Relaxed structures: Co5NiSi6

In Co5NiSi6, every Co atom was replaced by Ru, Pd, Ir or Pt. Each began in the structure of Co5NiSi6, and the atoms and the lattice relaxed within its symmetry.

Pt5NiSi6 (C2/m), held on the lattice of Co5NiSi6, relaxed in PBEsol (VASP):
{"group": "C2/m", "cell": {"a": 11.67, "b": 3.903, "c": 6.743, "beta": 125.04}, "sites": [["Ni", "2b", 0, 0.5, 0], ["Pt", "2c", 0, 0, 0.5], ["Pt", "4i", 0.1614, 0.5, 0.8338], ["Pt", "4i", 0.1629, 0, 0.3226], ["Si", "4i", 0.0801, 0, 0.92], ["Si", "4i", 0.0828, 0.5, 0.4055], ["Si", "4i", 0.2437, 0.5, 0.2431]]}
